Computed properties of Cr2MnAs3 (P-3m1)

The starting structure is that of CrAs (P6_3/mmc), with 1/3 of the Cr replaced by Mn in one ordered arrangement.

Method
Structure relaxed by PBEsol in the program Quantum ESPRESSO. Also run on that structure: SCAN (VASP). Relaxed separately: the machine-learned potential SevenNet-0.

Computing times, on virtual CPUs of a shared server
Method | k-points | One run
PBEsol (Quantum ESPRESSO) | 11×11×2 | 7.2 min on 8 CPUs
SCAN (VASP) | 11×11×2 | not given
SevenNet-0 | n/a | under 1 s on 1 CPU
One run is the wall time to compute the 12-atom cell from scratch, at fixed geometry with those k-points, plus any analysis of its bands, orbitals and charges, which differs between methods.

A machine-learned potential finds that this structure, once disturbed, distorts and gains at least 28 meV per atom. The last PBEsol run on this cell left a force of 0.70 eV/Å and a stress of 5.3 GPa, so it isn't at rest in the electronic state that this run found. That state may be a false one, with values that are far off. The formation energy's elemental references include antiferromagnetic fcc Mn. The spins were started parallel, and another order may lie lower. A review of the runs doubts the spin moment per atom and formation energy from PBEsol (Quantum ESPRESSO), as the run may have ended in a false, metastable or unconverged electronic or spin state.

Structure
{"space_group": "P-3m1 (No. 164)", "abc_angstrom": [3.591, 3.591, 16.361], "angles": [90, 90, 120], "sites": [["Cr", "1a", 0, 0, 0], ["Cr", "2c", 0, 0, 0.3308], ["Cr", "1b", 0, 0, 0.5], ["Mn", "2c", 0, 0, 0.1657], ["As", "2d", 0.6667, 0.3333, 0.084], ["As", "2d", 0.3333, 0.6667, 0.2469], ["As", "2d", 0.6667, 0.3333, 0.4154]]}

Stability
At 0 K, SevenNet-0 finds it unstable, with imaginary vibration in a supercell of 48 atoms (down to 52i cm⁻¹).

Properties
Formation energy (eV/atom): PBEsol gives −0.069, SevenNet-0 gives −0.259
Spin moment per atom (μB): PBEsol gives 0.60, SCAN gives 1.47
Volume per atom (Å³): PBEsol gives 15.23, SevenNet-0 gives 16.09
Bulk modulus (GPa): SevenNet-0 gives 67

It has no band gap in PBEsol, and the states at the Fermi level are mainly Mn d and Cr d. In VASP, PBEsol converged to another spin state. Local-orbital LDA in the program CP2K has no result, as it didn't converge within the allowed steps.